Relaxed structures: YCu2O4

Biaxial strain was applied to YCu2O4 in the (001) plane. Positive strain is tensile. Indices refer to the conventional cell of the ordered crystal (I41/a). The atoms and the rest of the lattice relaxed, so that the only stress is the imposed one.

YCu2O4 (I41/a), -1.5% biaxial strain in the (001) plane, spin-polarized, relaxed in r2SCAN (VASP):
{"group": "I4_1/a", "origin": 2, "cell": {"a": 5.553, "c": 9.655}, "sites": [["Cu", "8d", 0, 0, 0.5], ["O", "16f", 0.1436, 0.0424, 0.3234], ["Y", "4a", 0, 0.25, 0.125]]}

YCu2O4 (I41/a), -1.5% biaxial strain in the (001) plane, spin-polarized, relaxed in PBEsol (VASP):
{"group": "I4_1/a", "origin": 2, "cell": {"a": 5.527, "c": 9.625}, "sites": [["Cu", "8d", 0, 0, 0.5], ["O", "16f", 0.1439, 0.0436, 0.3231], ["Y", "4a", 0, 0.25, 0.125]]}

YCu2O4 (I41/a), +1.5% biaxial strain in the (001) plane, spin-polarized, relaxed in r2SCAN (VASP):
{"group": "I4_1/a", "origin": 2, "cell": {"a": 5.722, "c": 9.487}, "sites": [["Cu", "8d", 0, 0, 0.5], ["O", "16f", 0.1472, 0.0398, 0.3224], ["Y", "4a", 0, 0.25, 0.125]]}

YCu2O4 (I41/a), +1.5% biaxial strain in the (001) plane, spin-polarized, relaxed in PBEsol (VASP):
{"group": "I4_1/a", "origin": 2, "cell": {"a": 5.696, "c": 9.445}, "sites": [["Cu", "8d", 0, 0, 0.5], ["O", "16f", 0.1484, 0.0409, 0.3222], ["Y", "4a", 0, 0.25, 0.125]]}

YCu2O4 (I41/a), +3% biaxial strain in the (001) plane, spin-polarized, relaxed in r2SCAN (VASP):
{"group": "I4_1/a", "origin": 2, "cell": {"a": 5.807, "c": 9.404}, "sites": [["Cu", "8d", 0, 0, 0.5], ["O", "16f", 0.148, 0.0384, 0.3216], ["Y", "4a", 0, 0.25, 0.125]]}

YCu2O4 (I41/a), +3% biaxial strain in the (001) plane, spin-polarized, relaxed in PBEsol (VASP):
{"group": "I4_1/a", "origin": 2, "cell": {"a": 5.78, "c": 9.357}, "sites": [["Cu", "8c", 0, 0, 0], ["O", "16f", 0.1496, 0.4604, 0.8215], ["Y", "4b", 0, 0.25, 0.625]]}

YCu2O4 (I41/a), +3% biaxial strain in the (001) plane, other dimensions held, spin-polarized, relaxed in r2SCAN (VASP):
{"group": "I4_1/a", "origin": 2, "cell": {"a": 5.807, "c": 9.571}, "sites": [["Cu", "8d", 0, 0, 0.5], ["O", "16f", 0.1492, 0.0382, 0.3229], ["Y", "4a", 0, 0.25, 0.125]]}

YCu2O4 (I41/a), +3% biaxial strain in the (001) plane, other dimensions held, spin-polarized, relaxed in PBEsol (VASP):
{"group": "I4_1/a", "origin": 2, "cell": {"a": 5.78, "c": 9.534}, "sites": [["Cu", "8c", 0, 0, 0], ["O", "16f", 0.1506, 0.4608, 0.8227], ["Y", "4b", 0, 0.25, 0.625]]}
